Relaxed structures: ScN

Biaxial strain was applied to ScN in the (001) plane. Positive strain is tensile. The atoms and the rest of the lattice relaxed, so that the only stress is the imposed one.

ScN (Fm-3m), +1.2% biaxial strain in the (001) plane, relaxed in PBE (GPAW):
{"group": "I4/mmm", "cell": {"a": 3.224, "c": 4.478}, "sites": [["N", "2b", 0, 0, 0.5], ["Sc", "2a", 0, 0, 0]]}

ScN (Fm-3m), +2.4% biaxial strain in the (001) plane, relaxed in PBE (GPAW):
{"group": "I4/mmm", "cell": {"a": 3.263, "c": 4.452}, "sites": [["N", "2b", 0, 0, 0.5], ["Sc", "2a", 0, 0, 0]]}

ScN (Fm-3m), +3.6% biaxial strain in the (001) plane, relaxed in PBE (GPAW):
{"group": "I4/mmm", "cell": {"a": 3.301, "c": 4.427}, "sites": [["N", "2b", 0, 0, 0.5], ["Sc", "2a", 0, 0, 0]]}

ScN (Fm-3m), +3.6% biaxial strain in the (001) plane, other dimensions held, relaxed in PBE (GPAW):
{"group": "I4/mmm", "cell": {"a": 3.301, "c": 4.506}, "sites": [["N", "2b", 0, 0, 0.5], ["Sc", "2a", 0, 0, 0]]}
